Monoclinic NiCrPO5 from first principles

The starting structure is Materials Project mp-1226272.

Method
VASP relaxed the atoms and the lattice in PBE+U, with PBE PAW potentials (O, P, Cr_pv, Ni_pv), a 520 eV cutoff, Gaussian smearing of 0.05 eV, U = 3.7 eV on Cr d, U = 6.2 eV on Ni d and 5×5×4 k-points along the computed cell's own vectors. r2SCAN was run once at that geometry, with no U, from the same starting spins. Its potential for Cr has the 3p shell in the core. The spins are collinear and spin–orbit coupling is left out, so no moment has an orbital part. An atom's moment is the part within a sphere round it, so the atoms' moments needn't add up to the cell's. In a test, such moments on V to Ni lay typically 0.2 to 0.4 μB from measured ordered moments. In a test, a search of spin orders like the one below ended with antiparallel spins for three in four known antiferromagnets, and with parallel ones for seven in eight ferromagnets.

Computing times, on virtual CPUs of a shared Intel Xeon server
Method | k-points | Work | Runs | Total CPU time
PBE+U (VASP) | 5×5×4 | 1 cell of 16 atoms, relaxed | 6 | 67 min
r2SCAN (VASP) | 5×5×4 | 1 cell of 16 atoms, fixed geometry | 1 | 22 min
A total includes any relaxation, mostly from another method's geometry, and further runs for band edges, spin states, other properties or references, whose cells and meshes can differ.

The PBE+U formation energy is against the pure elements, each relaxed by the same method but with no U on Cr or Ni. It includes the fitted corrections of Wang et al. (2021) that the Materials Project uses: −0.687 eV for each O, −1.999 eV for each Cr and −2.541 eV for each Ni. In a test on known compounds, such values lay typically 0.05 eV per atom from measured enthalpies, and over 0.18 in one case of ten. It doesn't show whether the crystal is stable against other compounds.

Structure
The crystal is monoclinic (C2/c). Its 16-atom cell in POSCAR format:
NiCrPO5
1.0
3.8007 -3.8088 -0.0017
3.8007 3.8088 -0.0017
-3.7695 0 6.1241
O P Cr Ni
10 2 2 2
Direct
0.3648 0.6352 0.25
0.6352 0.3648 0.75
0.8196 0.3071 0.1232
0.3071 0.8196 0.6232
0.1804 0.6929 0.8768
0.6929 0.1804 0.3768
0.8143 0.8104 0.6037
0.8104 0.8143 0.1037
0.1857 0.1896 0.3963
0.1896 0.1857 0.8963
0.1216 0.8784 0.75
0.8784 0.1216 0.25
0 0.5 0
0.5 0 0.5
0.5 0.5 0.5
0.5 0.5 0

Spin moments in μB, in the same order of atoms:
PBE+U: 0.00 0.00 0.02 −0.02 0.02 −0.02 −0.01 0.01 −0.01 0.01 0.00 0.00 2.90 −2.90 −1.80 1.80
r2SCAN: 0.00 0.00 0.04 −0.04 0.04 −0.04 −0.03 0.03 −0.03 0.03 0.00 0.00 2.82 −2.82 −1.70 1.70

Results
Net spin moment of the 16-atom cell: PBE+U gives 0.00 μB, r2SCAN gives 0.00 μB
Formation energy: PBE+U gives −2.300 eV/atom
Volume: PBE+U gives 11.08 Å³ per atom

In PBE+U the state given has antiparallel spins that cancel, and a gap at the computed k-points. Its spins started with sizes of 4 μB on Cr and 3 μB on Ni. The crystal was first relaxed from a start with parallel spins, and two other patterns of signs were then tried at that geometry. The lower lay 5 meV per atom of Cr or Ni below the first state, so it was relaxed in its turn and is the one given. The first had parallel spins, with a net moment of 10.00 μB for this cell. So small a difference leaves the true order open. The relaxation kept the symmetry of the atoms and their starting spins. Any distortions of under 0.02 Å were then averaged out.